Monoclinic Ag2SbAlTe4 from first principles

This crystal was modelled from Ag2SbGaTe4 (Fmm2) by rearranging the Ag and Sb atoms into a pattern of space group C2, then replacing Ga by Al.

Method
Structure relaxed by HSE06 in the program VASP. Relaxed separately: r2SCAN (VASP) and the machine-learned potential PET-OMat-S.

Computing times, on virtual CPUs of a shared Intel Xeon server
Method | k-points | One run
HSE06 (VASP) | 3×3×3 | 7.1 min on 16 CPUs
r2SCAN (VASP) | 6×6×6 | 2.8 min on 8 CPUs
r2SCAN+D3(BJ) (VASP) | 6×6×6 | 17 min on 2 CPUs
r2SCAN0 (VASP) | 3×3×3 | 3.8 min on 12 CPUs
PET-OMat-S | n/a | under 1 s on 1 CPU
One run is the wall time to compute the 8-atom cell from scratch, at fixed geometry with those k-points, plus any analysis of its bands, orbitals and charges, which differs between methods. Semilocal runs correct the energies, forces and stresses of HSE06 (VASP) for a coarse k-mesh, and a single run's time leaves them out.

To within 0.02 Å, the relaxed crystal has the higher symmetry I-4. In a test of crystals so near a higher symmetry, about one in twenty had stopped over 1 meV per atom short of its minimum. Spin-orbit coupling is left out of the properties listed below, though the crystal holds Sb and Te. The HSE06 k-mesh is coarse, which can put its gap about 0.05 eV off.

Structure
The crystal is monoclinic (C2). Its primitive cell in POSCAR format:
Ag2SbAlTe4
1.0
0.0002 4.6023 -6.4333
-0.0002 -4.6023 -6.4333
-4.6015 -0.0001 6.4333
Al Ag Sb Te
1 2 1 4
Direct
0.2427 0.2427 0
0.4927 0.9927 0.5
0.7427 0.7427 0
0.9927 0.4927 0.5
0.5823 0.1084 0.9766
0.1318 0.6056 0.0234
0.377 0.3536 0.4739
0.8797 0.9031 0.5261

Properties
Property | HSE06 | r2SCAN | PET-OMat-S
Band gap (eV) | 1.20 | 0.88 | n/a
Formation energy (eV/atom) | −0.230 | −0.184 | −0.170
Volume per atom (Å³) | 34.06 | 33.94 | 34.76
Bulk modulus (GPa) | n/a | n/a | 37
Harmonic-mean electron mass (m_e) | 0.532 | 0.536 | n/a
Harmonic-mean hole mass (m_e) | 0.46 | 0.44 | n/a

In HSE06 the gap is indirect. r2SCAN0 typically makes a semiconductor's gap 0.7 eV too wide. The hybrid r2SCAN0 in the program VASP disagrees on the band gap, giving 1.88 eV.

Stability
At 0 K, PET-OMat-S finds no imaginary vibration in a supercell of 64 atoms.